Relaxed structures: Hf2TiSiC4

The Si and Hf atoms of Hf2TiSiC4 were arranged in different patterns on the sites that they share. All patterns used one cell of 16 atoms with 6 of these sites, and the atoms and the lattice relaxed.

Hf2TiSiC4 (P3m1), P3m1 order with 20% unlike pairs, relaxed in HSE06 (VASP):
{"group": "P3m1", "cell": {"a": 3.398, "c": 10.953}, "sites": [["C", "1a", 0, 0, 0.4994], ["C", "1a", 0, 0, 0.9982], ["C", "1b", "1/3", "2/3", 0.7721], ["C", "1c", "2/3", "1/3", 0.2317], ["Hf", "1a", 0, 0, 0.3003], ["Hf", "1b", "1/3", "2/3", 0.5706], ["Si", "1a", 0, 0, 0.8244], ["Ti", "1c", "2/3", "1/3", 0.0512]]}

Hf2TiSiC4 (P3m1), P3m1 order with 20% unlike pairs, relaxed in PBEsol (VASP):
{"group": "P3m1", "cell": {"a": 3.387, "c": 10.951}, "sites": [["C", "1a", 0, 0, 0.4997], ["C", "1a", 0, 0, 0.9979], ["C", "1b", "1/3", "2/3", 0.772], ["C", "1c", "2/3", "1/3", 0.2316], ["Hf", "1a", 0, 0, 0.3014], ["Hf", "1b", "1/3", "2/3", 0.5708], ["Si", "1a", 0, 0, 0.8235], ["Ti", "1c", "2/3", "1/3", 0.0511]]}

Hf2TiSiC4 (P3m1), P3m1 order with 20% unlike pairs, relaxed in r2SCAN (VASP):
{"group": "P3m1", "cell": {"a": 3.404, "c": 11.01}, "sites": [["C", "1a", 0, 0, 0.7676], ["C", "1b", "1/3", "2/3", 0.0033], ["C", "1b", "1/3", "2/3", 0.5002], ["C", "1c", "2/3", "1/3", 0.2284], ["Hf", "1b", "1/3", "2/3", 0.6985], ["Hf", "1c", "2/3", "1/3", 0.4292], ["Si", "1b", "1/3", "2/3", 0.176], ["Ti", "1a", 0, 0, 0.9488]]}

Hf2TiSiC4 (P3m1), P3m1 order with 40% unlike pairs, relaxed in HSE06 (VASP):
{"group": "P3m1", "cell": {"a": 3.447, "c": 10.58}, "sites": [["C", "1a", 0, 0, 0.2457], ["C", "1b", "1/3", "2/3", 0.0113], ["C", "1b", "1/3", "2/3", 0.5178], ["C", "1c", "2/3", "1/3", 0.739], ["Hf", "1b", "1/3", "2/3", 0.3075], ["Hf", "1b", "1/3", "2/3", 0.8019], ["Si", "1c", "2/3", "1/3", 0.5659], ["Ti", "1a", 0, 0, 0.0589]]}

Hf2TiSiC4 (P3m1), P3m1 order with 40% unlike pairs, relaxed in PBEsol (VASP):
{"group": "P3m1", "cell": {"a": 3.444, "c": 10.515}, "sites": [["C", "1a", 0, 0, 0.2454], ["C", "1b", "1/3", "2/3", 0.0134], ["C", "1b", "1/3", "2/3", 0.518], ["C", "1c", "2/3", "1/3", 0.7392], ["Hf", "1b", "1/3", "2/3", 0.3065], ["Hf", "1b", "1/3", "2/3", 0.8037], ["Si", "1c", "2/3", "1/3", 0.5643], ["Ti", "1a", 0, 0, 0.0575]]}

Hf2TiSiC4 (P3m1), P3m1 order with 40% unlike pairs, relaxed in r2SCAN (VASP):
{"group": "P3m1", "cell": {"a": 3.451, "c": 10.648}, "sites": [["C", "1a", 0, 0, 0.2463], ["C", "1b", "1/3", "2/3", 0.01], ["C", "1b", "1/3", "2/3", 0.5179], ["C", "1c", "2/3", "1/3", 0.7383], ["Hf", "1b", "1/3", "2/3", 0.3086], ["Hf", "1b", "1/3", "2/3", 0.8021], ["Si", "1c", "2/3", "1/3", 0.566], ["Ti", "1a", 0, 0, 0.0588]]}

Hf2TiSiC4 (P3m1), P3m1 order with 30% unlike pairs, relaxed in HSE06 (VASP):
{"group": "P3m1", "cell": {"a": 3.403, "c": 21.793}, "sites": [["C", "1a", 0, 0, 0.3736], ["C", "1a", 0, 0, 0.875], ["C", "1b", "1/3", "2/3", 0.2393], ["C", "1b", "1/3", "2/3", 0.4904], ["C", "1b", "1/3", "2/3", 0.7632], ["C", "1b", "1/3", "2/3", 0.9963], ["C", "1c", "2/3", "1/3", 0.1306], ["C", "1c", "2/3", "1/3", 0.628], ["Hf", "1b", "1/3", "2/3", 0.0971], ["Hf", "1b", "1/3", "2/3", 0.3408], ["Hf", "1b", "1/3", "2/3", 0.5917], ["Hf", "1c", "2/3", "1/3", 0.7274], ["Si", "1b", "1/3", "2/3", 0.8504], ["Si", "1c", "2/3", "1/3", 0.2146], ["Ti", "1a", 0, 0, 0.4645], ["Ti", "1a", 0, 0, 0.969]]}

Hf2TiSiC4 (P3m1), P3m1 order with 30% unlike pairs, relaxed in PBEsol (VASP):
{"group": "P3m1", "cell": {"a": 3.392, "c": 21.774}, "sites": [["C", "1a", 0, 0, 0.3739], ["C", "1a", 0, 0, 0.8751], ["C", "1b", "1/3", "2/3", 0.2394], ["C", "1b", "1/3", "2/3", 0.49], ["C", "1b", "1/3", "2/3", 0.7634], ["C", "1b", "1/3", "2/3", 0.996], ["C", "1c", "2/3", "1/3", 0.1309], ["C", "1c", "2/3", "1/3", 0.6278], ["Hf", "1b", "1/3", "2/3", 0.0964], ["Hf", "1b", "1/3", "2/3", 0.3408], ["Hf", "1b", "1/3", "2/3", 0.5909], ["Hf", "1c", "2/3", "1/3", 0.7269], ["Si", "1b", "1/3", "2/3", 0.851], ["Si", "1c", "2/3", "1/3", 0.2153], ["Ti", "1a", 0, 0, 0.4649], ["Ti", "1a", 0, 0, 0.9694]]}

Hf2TiSiC4 (P3m1), P3m1 order with 30% unlike pairs, relaxed in r2SCAN (VASP):
{"group": "P3m1", "cell": {"a": 3.409, "c": 21.892}, "sites": [["C", "1a", 0, 0, 0.3733], ["C", "1a", 0, 0, 0.8746], ["C", "1b", "1/3", "2/3", 0.2392], ["C", "1b", "1/3", "2/3", 0.491], ["C", "1b", "1/3", "2/3", 0.7631], ["C", "1b", "1/3", "2/3", 0.9968], ["C", "1c", "2/3", "1/3", 0.1308], ["C", "1c", "2/3", "1/3", 0.6282], ["Hf", "1b", "1/3", "2/3", 0.0971], ["Hf", "1b", "1/3", "2/3", 0.3404], ["Hf", "1b", "1/3", "2/3", 0.5918], ["Hf", "1c", "2/3", "1/3", 0.7273], ["Si", "1b", "1/3", "2/3", 0.8499], ["Si", "1c", "2/3", "1/3", 0.2146], ["Ti", "1a", 0, 0, 0.4646], ["Ti", "1a", 0, 0, 0.9691]]}

Hf2TiSiC4 (P3m1), P3m1 order with 10% unlike pairs, relaxed in HSE06 (VASP):
{"group": "P3m1", "cell": {"a": 3.404, "c": 21.775}, "sites": [["C", "1a", 0, 0, 0.3697], ["C", "1a", 0, 0, 0.8922], ["C", "1b", "1/3", "2/3", 0.0089], ["C", "1b", "1/3", "2/3", 0.2353], ["C", "1b", "1/3", "2/3", 0.4865], ["C", "1b", "1/3", "2/3", 0.758], ["C", "1c", "2/3", "1/3", 0.1225], ["C", "1c", "2/3", "1/3", 0.6237], ["Hf", "1b", "1/3", "2/3", 0.3369], ["Hf", "1b", "1/3", "2/3", 0.5877], ["Hf", "1b", "1/3", "2/3", 0.8582], ["Hf", "1c", "2/3", "1/3", 0.7228], ["Si", "1b", "1/3", "2/3", 0.096], ["Si", "1c", "2/3", "1/3", 0.21], ["Ti", "1a", 0, 0, 0.4605], ["Ti", "1a", 0, 0, 0.983]]}

Hf2TiSiC4 (P3m1), P3m1 order with 10% unlike pairs, relaxed in PBEsol (VASP):
{"group": "P3m1", "cell": {"a": 3.398, "c": 21.714}, "sites": [["C", "1a", 0, 0, 0.3701], ["C", "1a", 0, 0, 0.8921], ["C", "1b", "1/3", "2/3", 0.0085], ["C", "1b", "1/3", "2/3", 0.2354], ["C", "1b", "1/3", "2/3", 0.4862], ["C", "1b", "1/3", "2/3", 0.7577], ["C", "1c", "2/3", "1/3", 0.1225], ["C", "1c", "2/3", "1/3", 0.6237], ["Hf", "1b", "1/3", "2/3", 0.3371], ["Hf", "1b", "1/3", "2/3", 0.5872], ["Hf", "1b", "1/3", "2/3", 0.8578], ["Hf", "1c", "2/3", "1/3", 0.7227], ["Si", "1b", "1/3", "2/3", 0.0959], ["Si", "1c", "2/3", "1/3", 0.2107], ["Ti", "1a", 0, 0, 0.4612], ["Ti", "1a", 0, 0, 0.983]]}

Hf2TiSiC4 (P3m1), P3m1 order with 10% unlike pairs, relaxed in r2SCAN (VASP):
{"group": "P3m1", "cell": {"a": 3.41, "c": 21.888}, "sites": [["C", "1a", 0, 0, 0.3695], ["C", "1a", 0, 0, 0.8918], ["C", "1b", "1/3", "2/3", 0.0095], ["C", "1b", "1/3", "2/3", 0.2354], ["C", "1b", "1/3", "2/3", 0.4872], ["C", "1b", "1/3", "2/3", 0.7577], ["C", "1c", "2/3", "1/3", 0.1227], ["C", "1c", "2/3", "1/3", 0.6239], ["Hf", "1b", "1/3", "2/3", 0.3366], ["Hf", "1b", "1/3", "2/3", 0.5878], ["Hf", "1b", "1/3", "2/3", 0.8576], ["Hf", "1c", "2/3", "1/3", 0.7227], ["Si", "1b", "1/3", "2/3", 0.0959], ["Si", "1c", "2/3", "1/3", 0.2101], ["Ti", "1a", 0, 0, 0.4607], ["Ti", "1a", 0, 0, 0.9829]]}
